Relaxed structures: YInV2O8

One point defect at a time was put into YInV2O8: O vacancy (3-fold site); V vacancy (site 1 of 2); V vacancy (site 2 of 2). The perfect cell has 24 atoms. Its lattice was held, and the atoms relaxed.

YInV2O8 (I-4), relaxed in r2SCAN (VASP):
{"group": "I-4", "cell": {"a": 4.974, "c": 11.07}, "sites": [["In", "2d", 0, 0.5, 0.75], ["O", "8g", 0.1489, 0.2544, 0.9174], ["O", "8g", 0.1562, 0.7566, 0.3292], ["V", "2a", 0, 0, 0], ["V", "2c", 0, 0.5, 0.25], ["Y", "2b", 0, 0, 0.5]]}

A neutral O vacancy (3-fold site) in YInV2O8 (I-4), 24-atom cell, spin-polarized, relaxed in r2SCAN (VASP):
23
Lattice="-2.4871 -2.4871 -5.5348 2.4871 2.4871 -5.5348 4.9741 -4.9741 0" pbc="T T T"
O 3.73 -3.308 -9.144
O 1.286 -1.825 -9.003
In 2.447 -0.072 -8.321
O 5.88 -3.724 -7.378
O 4.202 -1.151 -7.425
O -0.847 -1.088 -7.397
O 3.11 -3.666 -6.474
O 1.738 -1.23 -6.358
Y 4.951 -4.95 -5.55
V 2.429 -2.499 -5.427
Y 4.881 -0.122 -5.405
O 6.345 -3.265 -4.772
O 1.107 -3.311 -4.689
O -1.281 -1.746 -4.671
O 3.71 -1.775 -4.43
O 3.762 -4.192 -3.701
O 1.134 -0.857 -3.678
In 5.086 -2.554 -2.871
V 2.514 -4.964 -2.741
V 2.323 -0.018 -2.691
O 1.135 -1.096 -1.079
O 4.182 -3.592 -0.955
V 0.063 0.055 -0.187

A neutral O vacancy (3-fold site) in YInV2O8 (I-4), 24-atom cell, spin-polarized, relaxed in PBEsol (VASP) (doubtful):
23
Lattice="-2.4789 -2.4789 -5.5081 2.4789 2.4789 -5.5081 4.9577 -4.9577 0" pbc="T T T"
O 3.745 -3.271 -9.123
O 1.246 -1.872 -8.974
In 2.442 -0.077 -8.281
O 4.184 -1.171 -7.357
O -0.851 -1.08 -7.375
O 5.856 -3.715 -7.325
O 3.103 -3.696 -6.447
O 1.659 -1.255 -6.386
Y 4.931 -4.914 -5.515
V 2.415 -2.488 -5.443
Y 4.894 -0.104 -5.403
O 6.33 -3.259 -4.728
O 1.107 -3.277 -4.633
O -1.233 -1.744 -4.629
O 3.72 -1.776 -4.519
O 3.733 -4.182 -3.676
O 1.193 -0.803 -3.668
In 4.998 -2.481 -2.811
V 2.509 -4.95 -2.714
V 2.317 -0.01 -2.629
O 1.142 -1.094 -1.085
O 4.167 -3.606 -0.923
V 0.07 0.044 -0.152

A neutral V vacancy (site 1 of 2) in YInV2O8 (I-4), 24-atom cell, spin-polarized, relaxed in r2SCAN (VASP):
23
Lattice="-2.4871 -2.4871 -5.5348 2.4871 2.4871 -5.5348 4.9741 -4.9741 0" pbc="T T T"
O 3.564 -3.456 -9.241
O 1.26 -1.752 -9.212
V 0 -2.487 -8.286
In 2.487 -4.974 -8.15
O 6.023 -3.858 -7.405
O 0.725 -3.763 -7.386
O -0.725 -1.211 -7.386
O 3.926 -1.116 -7.405
O 3.287 -3.823 -6.44
O 1.817 -1.321 -6.421
Y 0.111 0.049 -5.569
Y 4.863 -0.049 -5.569
V 2.475 -7.344 -5.518
V 2.499 -2.604 -5.518
O 1.183 -3.317 -4.661
O -1.183 -1.657 -4.661
O 6.234 -3.133 -4.559
O 3.714 -1.841 -4.559
O 3.898 -4.006 -3.706
O 1.227 -0.735 -3.677
In 0 -2.487 -2.95
O 4.174 -3.638 -0.905
O 0.67 -1.166 -0.887

A neutral V vacancy (site 1 of 2) in YInV2O8 (I-4), 24-atom cell, spin-polarized, relaxed in PBEsol (VASP):
23
Lattice="-2.4789 -2.4789 -5.5081 2.4789 2.4789 -5.5081 4.9577 -4.9577 0" pbc="T T T"
O 3.68 -3.657 -9.44
O 1.29 -1.743 -9.144
V 0 -2.479 -8.255
In 2.479 -4.958 -8.175
O 0.688 -3.753 -7.335
O -0.688 -1.205 -7.335
O 3.807 -1.07 -7.274
O 1.15 1.07 -7.274
O 3.311 -3.816 -6.501
O 1.852 -1.407 -6.277
Y 0.134 0.043 -5.548
Y 4.824 -0.043 -5.548
V 2.391 -7.191 -5.405
V 2.566 -2.724 -5.405
O 1.173 -3.38 -4.635
O -1.173 -1.578 -4.635
O 6.226 -3.232 -4.48
O 3.69 -1.725 -4.48
O 3.756 -3.78 -3.932
O 1.189 -0.736 -3.636
In 0 -2.479 -2.966
O 4.126 -3.62 -0.993
O 0.627 -1.072 -0.768

A neutral V vacancy (site 2 of 2) in YInV2O8 (I-4), 24-atom cell, spin-polarized, relaxed in r2SCAN (VASP):
23
Lattice="-2.4871 -2.4871 -5.5348 2.4871 2.4871 -5.5348 4.9741 -4.9741 0" pbc="T T T"
Y 2.487 -2.487 -11.007
O 3.658 -3.295 -9.138
O 1.316 -1.679 -9.138
V 4.983 -2.591 -8.284
V -0.009 -2.383 -8.284
O 5.78 -3.813 -7.382
O 0.674 -3.699 -7.379
O 4.3 -1.276 -7.379
O -0.806 -1.161 -7.382
O 3.176 -3.741 -6.454
O 1.798 -1.233 -6.454
Y 0 0 -5.598
V 2.487 -2.487 -5.504
O 1.202 -3.185 -4.577
O 3.772 -1.789 -4.577
O 6.036 -3.292 -4.433
O -1.062 -1.682 -4.433
O 3.645 -4.381 -3.802
O 1.329 -0.593 -3.802
In 0.061 -2.508 -2.742
In 4.914 -2.467 -2.742
O 4.047 -3.642 -1.171
O 0.927 -1.332 -1.171

A neutral V vacancy (site 2 of 2) in YInV2O8 (I-4), 24-atom cell, spin-polarized, relaxed in PBEsol (VASP):
23
Lattice="-2.4789 -2.4789 -5.5081 2.4789 2.4789 -5.5081 4.9577 -4.9577 0" pbc="T T T"
Y 2.479 -2.479 -10.947
O 3.647 -3.281 -9.076
O 1.311 -1.676 -9.076
V 4.985 -2.602 -8.228
V -0.027 -2.355 -8.228
O 5.778 -3.803 -7.315
O 0.686 -3.674 -7.317
O 4.271 -1.283 -7.317
O -0.82 -1.154 -7.315
O 3.161 -3.736 -6.433
O 1.797 -1.222 -6.433
Y 0 0 -5.565
V 2.479 -2.479 -5.482
O 1.195 -3.17 -4.552
O 3.762 -1.788 -4.552
O 5.999 -3.344 -4.362
O -1.041 -1.613 -4.362
O 3.604 -4.395 -3.831
O 1.353 -0.563 -3.831
In 0.054 -2.491 -2.73
In 4.904 -2.466 -2.73
O 3.919 -3.643 -1.258
O 1.039 -1.315 -1.258
